Relaxed structures: Mg2Cd3SeS4

In Mg2Cd3SeS4, every Mg atom was replaced by Be or Zn. Each began in the structure of Mg2Cd3SeS4, and the atoms and the lattice relaxed within its symmetry.

Mg2Cd3SeS4 (Cm), relaxed in r2SCAN (our DFT code):
{"group": "Cm", "cell": {"a": 13.717, "b": 4.139, "c": 10.101, "beta": 119.56}, "sites": [["Cd", "2a", 0.002, 0, 0.0035], ["Cd", "2a", 0.1987, 0, 0.7915], ["Cd", "2a", 0.3015, 0.5, 0.1981], ["Mg", "2a", 0.0934, 0.5, 0.3979], ["Mg", "2a", 0.4047, 0, 0.6089], ["S", "2a", 0.005, 0, 0.2574], ["S", "2a", 0.0936, 0.5, 0.6409], ["S", "2a", 0.2009, 0, 0.045], ["S", "2a", 0.4017, 0, 0.849], ["Se", "2a", 0.2984, 0.5, 0.4577]]}

Mg2Cd3SeS4 (Cm), relaxed in LDA (VASP):
{"group": "Cm", "cell": {"a": 13.513, "b": 4.081, "c": 9.944, "beta": 119.69}, "sites": [["Cd", "2a", 0.002, 0, 0.0033], ["Cd", "2a", 0.1992, 0, 0.7923], ["Cd", "2a", 0.3009, 0.5, 0.1969], ["Mg", "2a", 0.0928, 0.5, 0.3972], ["Mg", "2a", 0.4054, 0, 0.6096], ["S", "2a", 0.0038, 0, 0.2559], ["S", "2a", 0.0953, 0.5, 0.6427], ["S", "2a", 0.2005, 0, 0.0449], ["S", "2a", 0.4018, 0, 0.8504], ["Se", "2a", 0.2984, 0.5, 0.4567]]}

Mg2Cd3SeS4 (Cm), relaxed in optPBE-vdW (VASP):
{"group": "Cm", "cell": {"a": 13.856, "b": 4.181, "c": 10.204, "beta": 119.54}, "sites": [["Cd", "2a", 0.1977, 0, 0.8005], ["Cd", "2a", 0.3019, 0.5, 0.2097], ["Cd", "2a", 0.4979, 0.5, 0.9962], ["Mg", "2a", 0.0955, 0.5, 0.3914], ["Mg", "2a", 0.4067, 0, 0.6021], ["S", "2a", 0.0984, 0.5, 0.1524], ["S", "2a", 0.2986, 0.5, 0.955], ["S", "2a", 0.4082, 0, 0.3616], ["S", "2a", 0.4934, 0.5, 0.7406], ["Se", "2a", 0.2017, 0, 0.5405]]}

Be2Cd3SeS4 (Cm), relaxed in PBEsol (our DFT code):
{"group": "Cm", "cell": {"a": 12.688, "b": 3.809, "c": 9.528, "beta": 117.37}, "sites": [["Be", "2a", 0.0967, 0.5, 0.4074], ["Be", "2a", 0.395, 0, 0.6026], ["Cd", "2a", 0.0054, 0, 0.0067], ["Cd", "2a", 0.1872, 0, 0.7689], ["Cd", "2a", 0.3151, 0.5, 0.2239], ["S", "2a", 0.0301, 0, 0.2847], ["S", "2a", 0.0629, 0.5, 0.6045], ["S", "2a", 0.213, 0, 0.0444], ["S", "2a", 0.4002, 0, 0.8245], ["Se", "2a", 0.2944, 0.5, 0.4824]]}

Zn2Cd3SeS4 (Cm), relaxed in r2SCAN (our DFT code):
{"group": "Cm", "cell": {"a": 13.42, "b": 4.035, "c": 9.931, "beta": 118.9}, "sites": [["Cd", "2a", 0.1928, 0, 0.7929], ["Cd", "2a", 0.3059, 0.5, 0.2169], ["Cd", "2a", 0.4961, 0.5, 0.9961], ["S", "2a", 0.0995, 0.5, 0.1588], ["S", "2a", 0.2946, 0.5, 0.9546], ["S", "2a", 0.4177, 0, 0.3713], ["S", "2a", 0.4859, 0.5, 0.7332], ["Se", "2a", 0.2028, 0, 0.5342], ["Zn", "2a", 0.0998, 0.5, 0.3938], ["Zn", "2a", 0.4048, 0, 0.5982]]}

Zn2Cd3SeS4 (Cm), relaxed in PBEsol (our DFT code):
{"group": "Cm", "cell": {"a": 13.318, "b": 4.007, "c": 9.852, "beta": 118.98}, "sites": [["Cd", "2a", 0.1931, 0, 0.7937], ["Cd", "2a", 0.3056, 0.5, 0.2163], ["Cd", "2a", 0.4963, 0.5, 0.9961], ["S", "2a", 0.0996, 0.5, 0.1583], ["S", "2a", 0.295, 0.5, 0.9546], ["S", "2a", 0.4169, 0, 0.3705], ["S", "2a", 0.4863, 0.5, 0.7336], ["Se", "2a", 0.2027, 0, 0.5347], ["Zn", "2a", 0.0994, 0.5, 0.3935], ["Zn", "2a", 0.4051, 0, 0.5986]]}

Zn2Cd3SeS4 (Cm), relaxed in LDA (VASP):
{"group": "Cm", "cell": {"a": 13.195, "b": 3.968, "c": 9.763, "beta": 118.98}, "sites": [["Cd", "2a", 0.0037, 0, 0.0041], ["Cd", "2a", 0.1943, 0, 0.7835], ["Cd", "2a", 0.3071, 0.5, 0.2068], ["S", "2a", 0.0141, 0, 0.2668], ["S", "2a", 0.0827, 0.5, 0.6288], ["S", "2a", 0.2051, 0, 0.0453], ["S", "2a", 0.4004, 0, 0.8413], ["Se", "2a", 0.2972, 0.5, 0.4657], ["Zn", "2a", 0.0949, 0.5, 0.4012], ["Zn", "2a", 0.4006, 0, 0.6063]]}

Zn2Cd3SeS4 (Cm), relaxed in optPBE-vdW (VASP):
{"group": "Cm", "cell": {"a": 13.608, "b": 4.094, "c": 10.068, "beta": 118.95}, "sites": [["Cd", "2a", 0.1932, 0, 0.7937], ["Cd", "2a", 0.3055, 0.5, 0.2162], ["Cd", "2a", 0.4962, 0.5, 0.9961], ["S", "2a", 0.0994, 0.5, 0.1585], ["S", "2a", 0.295, 0.5, 0.9547], ["S", "2a", 0.417, 0, 0.3706], ["S", "2a", 0.4863, 0.5, 0.7335], ["Se", "2a", 0.2027, 0, 0.5347], ["Zn", "2a", 0.0995, 0.5, 0.3937], ["Zn", "2a", 0.4051, 0, 0.5983]]}
